Relaxed structures: Sc2N

The outermost plane of Sc on both faces of a (001) film of Sc2N was replaced by Al, Ti or Ga. The film has 9 atoms in its cell. They relaxed, at the in-plane lattice that an earlier step gave it.

A (001) film of Sc2N, about 7 Å thick, relaxed in PBEsol (VASP):
9
Lattice="4.4446 0 0 0 4.4446 0 0 0 18.0521" pbc="T T F"
Sc 2.222 2.222 6.574
N 0 2.222 6.697
Sc 0 0 6.869
Sc 0 2.222 8.888
N 0 0 9.026
Sc 2.222 0 9.164
Sc 0 0 11.184
N 2.222 0 11.355
Sc 2.222 2.222 11.478

A (001) film of Sc2N, about 7 Å thick, relaxed in vdW-DF3-opt1 (Quantum ESPRESSO):
9
Lattice="4.4446 0 0 0 4.4446 0 0 0 18.0521" pbc="T T F"
Sc 2.222 2.222 6.572
N 0 2.222 6.705
Sc 0 0 6.865
Sc 0 2.222 8.892
N 0 0 9.026
Sc 2.222 0 9.16
Sc 0 0 11.187
N 2.222 0 11.347
Sc 2.222 2.222 11.48

A (001) film of Sc2N, about 7 Å thick, relaxed in r2SCAN (VASP):
9
Lattice="4.4446 0 0 0 4.4446 0 0 0 18.0521" pbc="T T F"
Sc 2.222 2.222 6.483
N 0 2.222 6.663
Sc 0 0 6.824
Sc 0 2.222 8.87
N 0 0 9.026
Sc 2.222 0 9.182
Sc 0 0 11.228
N 2.222 0 11.389
Sc 2.222 2.222 11.57

A (001) film of Sc2N, about 7 Å thick, with Al for the outermost Sc, relaxed in PBEsol (VASP):
9
Lattice="4.4446 0 0 0 4.4446 0 0 0 17.9049" pbc="T T F"
N 0 2.222 6.651
Sc 0 0 6.767
Al 2.222 2.222 6.926
Sc 0 2.222 8.836
N 0 0 8.952
Sc 2.222 0 9.069
Al 2.222 2.222 10.979
Sc 0 0 11.138
N 2.222 0 11.254

A (001) film of Sc2N, about 7 Å thick, with Al for the outermost Sc, relaxed in r2SCAN (VASP):
9
Lattice="4.4446 0 0 0 4.4446 0 0 0 17.9049" pbc="T T F"
N 0 2.222 6.628
Sc 0 0 6.732
Al 2.222 2.222 6.891
Sc 0 2.222 8.836
N 0 0 8.952
Sc 2.222 0 9.069
Al 2.222 2.222 11.014
Sc 0 0 11.173
N 2.222 0 11.277

A (001) film of Sc2N, about 7 Å thick, with Ti for the outermost Sc, spin-polarized, relaxed in PBEsol (VASP):
9
Lattice="4.4446 0 0 0 4.4446 0 0 0 17.9049" pbc="T T F"
N 0 2.222 6.633
Ti 2.222 2.222 6.696
Sc 0 0 6.806
Sc 0 2.222 8.872
N 0 0 8.952
Sc 2.222 0 9.033
Sc 0 0 11.099
Ti 2.222 2.222 11.209
N 2.222 0 11.272

A (001) film of Sc2N, about 7 Å thick, with Ti for the outermost Sc, spin-polarized, relaxed in r2SCAN (VASP) (doubtful):
9
Lattice="4.4446 0 0 0 4.4446 0 0 0 17.9049" pbc="T T F"
N 0 2.222 6.617
Sc 0 0 6.736
Ti 2.222 2.222 6.653
Sc 0 2.222 8.854
N 0 0 8.952
Sc 2.222 0 9.051
Sc 0 0 11.169
N 2.222 0 11.288
Ti 2.222 2.222 11.252

A (001) film of Sc2N, about 7 Å thick, with Ga for the outermost Sc, relaxed in PBEsol (VASP):
9
Lattice="4.4446 0 0 0 4.4446 0 0 0 17.9049" pbc="T T F"
N 0 2.222 6.651
Sc 0 0 6.77
Ga 2.222 2.222 7.07
Sc 0 2.222 8.83
N 0 0 8.952
Sc 2.222 0 9.075
Ga 2.222 2.222 10.835
Sc 0 0 11.135
N 2.222 0 11.254

A (001) film of Sc2N, about 7 Å thick, with Ga for the outermost Sc, relaxed in vdW-DF3-opt1 (Quantum ESPRESSO):
9
Lattice="4.4446 0 0 0 4.4446 0 0 0 17.9049" pbc="T T F"
N 0 2.222 6.654
Sc 0 0 6.765
Ga 2.222 2.222 7.083
Sc 0 2.222 8.83
N 0 0 8.952
Sc 2.222 0 9.075
Ga 2.222 2.222 10.822
Sc 0 0 11.139
N 2.222 0 11.251

A (001) film of Sc2N, about 7 Å thick, with Ga for the outermost Sc, relaxed in r2SCAN (VASP):
9
Lattice="4.4446 0 0 0 4.4446 0 0 0 17.9049" pbc="T T F"
N 0 2.222 6.621
Sc 0 0 6.733
Ga 2.222 2.222 7.04
Sc 0 2.222 8.828
N 0 0 8.952
Sc 2.222 0 9.077
Ga 2.222 2.222 10.865
Sc 0 0 11.172
N 2.222 0 11.284
